Crystal record: Ti4Fe2B (Fd-3m)

The starting structure is that of Nb4Zn2C (Fd-3m), with Zn replaced by Fe, Nb replaced by Ti, and C replaced by B.

Method
VASP relaxed the atoms and the lattice in PBE, with PBE PAW potentials (B, Ti_pv, Fe_pv), a 520 eV cutoff, Gaussian smearing of 0.1 eV and 4×4×4 k-points along the computed cell's own vectors. The spins are collinear and spin–orbit coupling is left out, so no moment has an orbital part. An atom's moment is the part within a sphere round it, so the atoms' moments needn't add up to the cell's. In a test, such moments on V to Ni lay typically 0.2 to 0.4 μB from measured ordered moments. In a test, a search of spin orders like the one below ended with antiparallel spins for three in four known antiferromagnets, and with parallel ones for seven in eight ferromagnets.

Computing times, on virtual CPUs of a shared server
Method | k-points | Work | Runs | Total CPU time
PBE (VASP) | 4×4×4 | 1 cell of 28 atoms, relaxed | 4 | 4.8 h
A total includes any relaxation, mostly from another method's geometry, and further runs for band edges, spin states, other properties or references, whose cells and meshes can differ.

The PBE formation energy is against the pure elements, each relaxed by the same method, and has no fitted corrections. In a test on known compounds, such values lay typically 0.05 eV per atom from measured enthalpies, and over 0.18 in one case of ten. It doesn't show whether the crystal is stable against other compounds.

Structure
The crystal is cubic (Fd-3m). Its 28-atom cell in extended XYZ format, in Å:
28
Lattice="0 5.7767 5.7767 5.7767 0 5.7767 5.7767 5.7767 0" pbc="T T T"
B 7.221 7.221 7.221
B 7.221 4.332 4.332
B 4.332 7.221 4.332
B 4.332 4.332 7.221
Ti 5.777 3.535 5.777
Ti 10.907 8.665 8.665
Ti 6.423 8.665 8.665
Ti 8.665 6.423 8.665
Ti 8.665 8.665 10.907
Ti 8.665 8.665 6.423
Ti 5.777 5.777 3.535
Ti 3.535 5.777 5.777
Ti 8.019 5.777 5.777
Ti 5.777 5.777 8.019
Ti 8.665 10.907 8.665
Ti 5.777 8.019 5.777
Ti 1.444 1.444 1.444
Ti 1.444 4.332 4.332
Ti 4.332 1.444 4.332
Ti 4.332 4.332 1.444
Fe 10.608 10.608 10.608
Fe 3.834 1.943 1.943
Fe 1.943 3.834 1.943
Fe 1.943 1.943 3.834
Fe 6.722 10.608 6.722
Fe 6.722 6.722 10.608
Fe 10.608 6.722 6.722
Fe 3.834 3.834 3.834

Spin moments in μB, in the same order of atoms:
PBE: 0.05 0.05 0.05 0.05 −0.25 −0.25 −0.25 −0.25 −0.25 −0.25 −0.25 −0.25 −0.25 −0.25 −0.25 −0.25 −0.45 −0.45 −0.45 −0.45 1.33 1.33 1.33 1.33 1.33 1.33 1.33 1.33

Results
Net spin moment of the 28-atom cell: PBE gives 4.75 μB
Formation energy: PBE gives −0.234 eV/atom
Volume: PBE gives 13.77 Å³ per atom

In PBE the state given has antiparallel spins that don't cancel, and no gap or one of under 0.1 eV. Its spins started with sizes of 3 μB on Fe. The crystal was first relaxed from a start with parallel spins, and two other patterns of signs were then tried at that geometry. The first state is the one given. The nearest other had antiparallel spins that cancel, and lay 40 meV per atom of Fe above it. An order that wasn't tried may lie lower. The relaxation kept the symmetry of the atoms and their starting spins. Any distortions of under 0.02 Å were then averaged out.